K4Co7Pb2 (R-3m)

The starting structure is that of Rb4Au7Sn2 (R-3m), with Au replaced by Co, Rb replaced by K, and Sn replaced by Pb.

Method
VASP relaxed the atoms and the lattice in PBE, with PBE PAW potentials (K_sv, Co, Pb_d), a 520 eV cutoff, Gaussian smearing of 0.1 eV and 5×5×5 k-points along the computed cell's own vectors. The spins are collinear and spin–orbit coupling is left out, so no moment has an orbital part. An atom's moment is the part within a sphere round it, so the atoms' moments needn't add up to the cell's. In a test, such moments on V to Ni lay typically 0.2 to 0.4 μB from measured ordered moments. In a test, a search of spin orders like the one below ended with antiparallel spins for three in four known antiferromagnets, and with parallel ones for seven in eight ferromagnets.

Computing times, on virtual CPUs of a shared Intel Xeon server
Method | k-points | Work | Runs | Total CPU time
PBE (VASP) | 5×5×5 | 1 cell of 26 atoms, relaxed | 7 | 21 h
A total includes any relaxation, mostly from another method's geometry, and further runs for band edges, spin states, other properties or references, whose cells and meshes can differ.

The PBE formation energy is against the pure elements, each relaxed by the same method, and has no fitted corrections. In a test on known compounds, such values lay typically 0.05 eV per atom from measured enthalpies, and over 0.18 in one case of ten.

Structure
The crystal is trigonal (R-3m). Its 26-atom cell in extended XYZ format, in Å:
26
Lattice="-6.3981 0 0 3.199 -5.5409 0 3.199 -1.847 18.9674" pbc="T T T"
K 0 -3.694 0.61
K 3.199 -5.541 8.874
K 3.199 -5.541 5.275
K 0 -3.694 4.208
K -3.199 -1.847 10.094
K 0 -3.694 18.357
K 0 -3.694 14.759
K -3.199 -1.847 13.692
Co -3.199 -4.25 2.009
Co -5.28 -0.645 2.009
Co -1.118 -0.645 2.009
Co 1.118 -3.048 7.474
Co 0 -4.985 7.474
Co -1.118 -3.048 7.474
Co 0 0 0
Co 0 -2.403 11.493
Co 1.118 -4.339 11.493
Co -1.118 -4.339 11.493
Co 1.118 -6.742 16.958
Co 3.199 -3.138 16.958
Co 5.28 -6.742 16.958
Co 0 -3.694 9.484
Pb -3.199 -1.847 3.158
Pb -3.199 -1.847 6.325
Pb 3.199 -5.541 12.642
Pb 3.199 -5.541 15.809

Spin moments in μB, in the same order of atoms:
PBE: −0.01 0.01 0.00 0.00 0.01 −0.01 0.00 0.00 1.79 1.79 1.79 −1.79 −1.79 −1.79 1.79 −1.79 −1.79 −1.79 1.79 1.79 1.79 −1.79 −0.05 0.05 0.05 −0.05

Results
Property | Method and value
Net spin moment of the 26-atom cell | PBE gives 0.00 μB
Formation energy | PBE gives 0.560 eV/atom
Volume | PBE gives 25.86 Å³ per atom

In PBE the state given has antiparallel spins that cancel, and no gap or one of under 0.1 eV. Its spins started with sizes of 2.5 μB on Co. The cell was doubled to hold this order. The crystal was first relaxed from a start with parallel spins, and two other patterns of signs were then tried at that geometry. The lower lay 5 meV per atom of Co below the first state, so it was relaxed in its turn and is the one given. The first had parallel spins, with a net moment of 23.99 μB for this cell. So small a difference leaves the true order open. The relaxation kept the symmetry of the atoms and their starting spins. Any distortions of under 0.02 Å were then averaged out.

As the formation energy is positive, the crystal is unstable against its elements in this method.